Crystal record: Cd2CuO2Cl2 (I4/mmm)

Cd2CuO2Cl2 was built from Ca2CuO2Cl2 (I4/mmm) by replacing Ca by Cd.

How was it computed?
VASP relaxed the cell in rev-vdW-DF2, with PBE PAW potentials (O, Cl, Cu, Cd), a 520 eV cutoff, Gaussian smearing of 0.1 eV.

Computing times, on virtual CPUs of a shared server
Method | k-points | One run
rev-vdW-DF2 (VASP) | 9×9×9 | 2.1 min on 2 CPUs
TPSS (VASP) | 9×9×9 | 6 min on 2 CPUs
One run is the wall time to compute the 7-atom cell from scratch, at fixed geometry with those k-points, plus any analysis of its bands, orbitals and charges, which differs between methods.

A machine-learned potential finds that this structure, once disturbed, distorts and gains at least 51 meV per atom. The density of states is a broadened average over interpolated bands, and can be 20% or more from the value at the Fermi level itself.

What does the calculation predict?
Formation energy (eV/atom): rev-vdW-DF2 gives −0.905
Volume per atom (Å³): rev-vdW-DF2 gives 15.28
Density of states at E_F (states/eV per atom): rev-vdW-DF2 gives 0.17

It has no band gap in rev-vdW-DF2, and the states at the Fermi level are mainly Cu d and O p.

What is known of its stability?
At 0 K, local-orbital LDA in the program SIESTA finds it unstable, with imaginary vibration at the zone centre (down to 129i cm⁻¹).

Where are the atoms?
The crystal is tetragonal (I4/mmm). Its primitive cell in extended XYZ format, in Å:
7
Lattice="0 -3.9056 0 -3.9056 0 0 1.9528 -1.9528 -7.0121" pbc="T T T"
O -1.953 0 0
O 0 -1.953 0
Cl -1.953 -1.953 -4.346
Cl 0 -3.906 -2.666
Cd -1.953 -1.953 -1.554
Cd 0 -3.906 -5.458
Cu 0 0 0